Relaxed structures: LaNbO4

Biaxial strain was applied to LaNbO4 in the (001) plane. Positive strain is tensile. The atoms and the rest of the lattice relaxed, so that the only stress is the imposed one.

LaNbO4 (I41/a), -0.75% biaxial strain in the (001) plane, relaxed in PBE (VASP):
{"group": "I4_1/a", "origin": 2, "cell": {"a": 5.388, "c": 11.806}, "sites": [["La", "4b", 0, 0.25, 0.625], ["Nb", "4a", 0, 0.25, 0.125], ["O", "16f", 0.1595, 0.0037, 0.2099]]}

LaNbO4 (I41/a), +0.75% biaxial strain in the (001) plane, relaxed in PBE (VASP):
{"group": "I4_1/a", "origin": 2, "cell": {"a": 5.47, "c": 11.647}, "sites": [["La", "4b", 0, 0.25, 0.625], ["Nb", "4a", 0, 0.25, 0.125], ["O", "16f", 0.157, 0.0049, 0.2104]]}

LaNbO4 (I41/a), +1.5% biaxial strain in the (001) plane, relaxed in PBE (VASP):
{"group": "I4_1/a", "origin": 2, "cell": {"a": 5.511, "c": 11.573}, "sites": [["La", "4b", 0, 0.25, 0.625], ["Nb", "4a", 0, 0.25, 0.125], ["O", "16f", 0.1553, 0.0054, 0.2107]]}

LaNbO4 (I41/a), +1.5% biaxial strain in the (001) plane, other dimensions held, relaxed in PBE (VASP):
{"group": "I4_1/a", "origin": 2, "cell": {"a": 5.511, "c": 11.724}, "sites": [["La", "4b", 0, 0.25, 0.625], ["Nb", "4a", 0, 0.25, 0.125], ["O", "16f", 0.1535, 0.0041, 0.2096]]}
